Relaxed structures: Sb2O3

Biaxial strain was applied to Sb2O3 in the (010) plane. Positive strain is tensile. The atoms and the rest of the lattice relaxed, so that the only stress is the imposed one.

Sb2O3 (P21/c), relaxed in rVV10 (our DFT code):
{"group": "P2_1/c", "cell": {"a": 5.676, "b": 8.566, "c": 7.588, "beta": 114.36}, "sites": [["O", "4e", 0.2403, 0.5217, 0.0034], ["O", "4e", 0.2657, 0.536, 0.3667], ["O", "4e", 0.2695, 0.167, 0.2092], ["Sb", "4e", 0.0211, 0.1638, 0.3502], ["Sb", "4e", 0.451, 0.5416, 0.7196]]}

Sb2O3 (P21/c), relaxed in HSE06+D3(BJ) (our DFT code):
{"group": "P2_1/c", "cell": {"a": 5.482, "b": 8.855, "c": 7.388, "beta": 114.32}, "sites": [["O", "4e", 0.2416, 0.5189, 0.0106], ["O", "4e", 0.2613, 0.145, 0.2049], ["O", "4e", 0.2677, 0.5317, 0.3683], ["Sb", "4e", 0.0176, 0.1513, 0.348], ["Sb", "4e", 0.4464, 0.5458, 0.7151]]}

Sb2O3 (P21/c), -1.2% biaxial strain in the (010) plane, relaxed in rVV10 (our DFT code):
{"group": "P2_1/c", "cell": {"a": 5.608, "b": 8.715, "c": 7.495, "beta": 114.36}, "sites": [["O", "4e", 0.2406, 0.5212, 0.0021], ["O", "4e", 0.264, 0.5334, 0.3672], ["O", "4e", 0.2707, 0.166, 0.2084], ["Sb", "4e", 0.0194, 0.1624, 0.3512], ["Sb", "4e", 0.4453, 0.5412, 0.7179]]}

Sb2O3 (P21/c), -1.2% biaxial strain in the (010) plane, relaxed in LDA (VASP):
{"group": "P2_1/c", "cell": {"a": 5.477, "b": 8.378, "c": 7.178, "beta": 113.59}, "sites": [["O", "4e", 0.2366, 0.5239, 0.002], ["O", "4e", 0.265, 0.5331, 0.3716], ["O", "4e", 0.2723, 0.1699, 0.2104], ["Sb", "4e", 0.0124, 0.1664, 0.3553], ["Sb", "4e", 0.4405, 0.5449, 0.7164]]}

Sb2O3 (P21/c), -1.2% biaxial strain in the (010) plane, relaxed in r2SCAN+D3(BJ) (our DFT code) (doubtful: it relaxed to a cell whose proportions differ from the given one's by over 8%):
{"group": "P2_1/c", "cell": {"a": 5.416, "b": 9.635, "c": 7.341, "beta": 114.51}, "sites": [["O", "4e", 0.244, 0.5178, 0.0116], ["O", "4e", 0.2547, 0.1308, 0.1989], ["O", "4e", 0.268, 0.5287, 0.3686], ["Sb", "4e", 0.017, 0.1403, 0.3497], ["Sb", "4e", 0.4377, 0.5455, 0.7105]]}

Sb2O3 (P21/c), -1.2% biaxial strain in the (010) plane, relaxed in HSE06+D3(BJ) (our DFT code):
{"group": "P2_1/c", "cell": {"a": 5.416, "b": 9.047, "c": 7.299, "beta": 114.32}, "sites": [["O", "4e", 0.2422, 0.5186, 0.0088], ["O", "4e", 0.2617, 0.1436, 0.2034], ["O", "4e", 0.2662, 0.5299, 0.3684], ["Sb", "4e", 0.0164, 0.1496, 0.349], ["Sb", "4e", 0.4412, 0.5454, 0.7139]]}

Sb2O3 (P21/c), -2.4% biaxial strain in the (010) plane, relaxed in rVV10 (our DFT code):
{"group": "P2_1/c", "cell": {"a": 5.54, "b": 8.881, "c": 7.404, "beta": 114.36}, "sites": [["O", "4e", 0.241, 0.5205, 0.0007], ["O", "4e", 0.2619, 0.5308, 0.3672], ["O", "4e", 0.2719, 0.1645, 0.2076], ["Sb", "4e", 0.0176, 0.1608, 0.352], ["Sb", "4e", 0.4398, 0.541, 0.7165]]}

Sb2O3 (P21/c), -2.4% biaxial strain in the (010) plane, relaxed in LDA (VASP):
{"group": "P2_1/c", "cell": {"a": 5.41, "b": 8.57, "c": 7.091, "beta": 113.59}, "sites": [["O", "4e", 0.2374, 0.5227, 0.0001], ["O", "4e", 0.2621, 0.5299, 0.3707], ["O", "4e", 0.2742, 0.1676, 0.2099], ["Sb", "4e", 0.0111, 0.1643, 0.3556], ["Sb", "4e", 0.4356, 0.5443, 0.716]]}

Sb2O3 (P21/c), -2.4% biaxial strain in the (010) plane, relaxed in r2SCAN+D3(BJ) (our DFT code) (doubtful: it relaxed to a cell whose proportions differ from the given one's by over 8%):
{"group": "P2_1/c", "cell": {"a": 5.35, "b": 9.88, "c": 7.251, "beta": 114.51}, "sites": [["O", "4e", 0.2448, 0.5174, 0.0094], ["O", "4e", 0.254, 0.1295, 0.1971], ["O", "4e", 0.2669, 0.5274, 0.368], ["Sb", "4e", 0.0154, 0.1386, 0.3511], ["Sb", "4e", 0.432, 0.5446, 0.7097]]}

Sb2O3 (P21/c), -2.4% biaxial strain in the (010) plane, relaxed in HSE06+D3(BJ) (our DFT code):
{"group": "P2_1/c", "cell": {"a": 5.35, "b": 9.255, "c": 7.21, "beta": 114.32}, "sites": [["O", "4e", 0.2429, 0.5182, 0.007], ["O", "4e", 0.2618, 0.1419, 0.2019], ["O", "4e", 0.2648, 0.5282, 0.3682], ["Sb", "4e", 0.015, 0.1479, 0.3502], ["Sb", "4e", 0.436, 0.5449, 0.7129]]}

Sb2O3 (P21/c), -3.6% biaxial strain in the (010) plane, relaxed in rVV10 (our DFT code):
{"group": "P2_1/c", "cell": {"a": 5.472, "b": 9.071, "c": 7.313, "beta": 114.36}, "sites": [["O", "4e", 0.2415, 0.5196, 0.9994], ["O", "4e", 0.2598, 0.5281, 0.3669], ["O", "4e", 0.2726, 0.1622, 0.2067], ["Sb", "4e", 0.0156, 0.1589, 0.3527], ["Sb", "4e", 0.4341, 0.5409, 0.7151]]}

Sb2O3 (P21/c), -3.6% biaxial strain in the (010) plane, relaxed in LDA (VASP):
{"group": "P2_1/c", "cell": {"a": 5.344, "b": 8.808, "c": 7.003, "beta": 113.59}, "sites": [["O", "4e", 0.2383, 0.5213, 0.9987], ["O", "4e", 0.2594, 0.5267, 0.3697], ["O", "4e", 0.2748, 0.1634, 0.2087], ["Sb", "4e", 0.0095, 0.1613, 0.3558], ["Sb", "4e", 0.4304, 0.5442, 0.7152]]}

Sb2O3 (P21/c), -3.6% biaxial strain in the (010) plane, relaxed in r2SCAN+D3(BJ) (our DFT code) (doubtful: it relaxed to a cell whose proportions differ from the given one's by over 8%):
{"group": "P2_1/c", "cell": {"a": 5.285, "b": 10.12, "c": 7.162, "beta": 114.51}, "sites": [["O", "4e", 0.2454, 0.5168, 0.0072], ["O", "4e", 0.2534, 0.1283, 0.1954], ["O", "4e", 0.2657, 0.5262, 0.3672], ["Sb", "4e", 0.0138, 0.1372, 0.3527], ["Sb", "4e", 0.4263, 0.5438, 0.7091]]}

Sb2O3 (P21/c), -3.6% biaxial strain in the (010) plane, relaxed in HSE06+D3(BJ) (our DFT code) (doubtful: it relaxed to a cell whose proportions differ from the given one's by over 8%):
{"group": "P2_1/c", "cell": {"a": 5.284, "b": 9.475, "c": 7.122, "beta": 114.32}, "sites": [["O", "4e", 0.2434, 0.5177, 0.0051], ["O", "4e", 0.2616, 0.14, 0.2003], ["O", "4e", 0.2633, 0.5267, 0.3677], ["Sb", "4e", 0.0135, 0.1462, 0.3515], ["Sb", "4e", 0.4306, 0.5445, 0.712]]}

Sb2O3 (P21/c), -3.6% biaxial strain in the (010) plane, other dimensions held, relaxed in rVV10 (our DFT code):
{"group": "P2_1/c", "cell": {"a": 5.472, "b": 8.567, "c": 7.313, "beta": 114.36}, "sites": [["O", "4e", 0.2406, 0.5228, 0.998], ["O", "4e", 0.2574, 0.5295, 0.3676], ["O", "4e", 0.2784, 0.1756, 0.2101], ["Sb", "4e", 0.0172, 0.1686, 0.3549], ["Sb", "4e", 0.438, 0.5423, 0.7163]]}

Sb2O3 (P21/c), -3.6% biaxial strain in the (010) plane, other dimensions held, relaxed in LDA (VASP):
{"group": "P2_1/c", "cell": {"a": 5.344, "b": 8.207, "c": 7.003, "beta": 113.59}, "sites": [["O", "4e", 0.2366, 0.5259, 0.9962], ["O", "4e", 0.2562, 0.5294, 0.3706], ["O", "4e", 0.2829, 0.1818, 0.213], ["Sb", "4e", 0.0123, 0.1743, 0.3596], ["Sb", "4e", 0.4359, 0.5458, 0.7168]]}

Sb2O3 (P21/c), -3.6% biaxial strain in the (010) plane, other dimensions held, relaxed in r2SCAN+D3(BJ) (our DFT code) (doubtful: it relaxed to a cell whose proportions differ from the given one's by over 8%):
{"group": "P2_1/c", "cell": {"a": 5.285, "b": 9.397, "c": 7.162, "beta": 114.51}, "sites": [["O", "4e", 0.2447, 0.5184, 0.0059], ["O", "4e", 0.2601, 0.524, 0.3674], ["O", "4e", 0.2638, 0.142, 0.2008], ["Sb", "4e", 0.0141, 0.1477, 0.3516], ["Sb", "4e", 0.4296, 0.5458, 0.7107]]}

Sb2O3 (P21/c), -3.6% biaxial strain in the (010) plane, other dimensions held, relaxed in HSE06+D3(BJ) (our DFT code):
{"group": "P2_1/c", "cell": {"a": 5.284, "b": 8.854, "c": 7.122, "beta": 114.32}, "sites": [["O", "4e", 0.2426, 0.5196, 0.0034], ["O", "4e", 0.2583, 0.5251, 0.3677], ["O", "4e", 0.2714, 0.155, 0.2057], ["Sb", "4e", 0.0142, 0.1567, 0.3514], ["Sb", "4e", 0.4338, 0.5455, 0.7136]]}
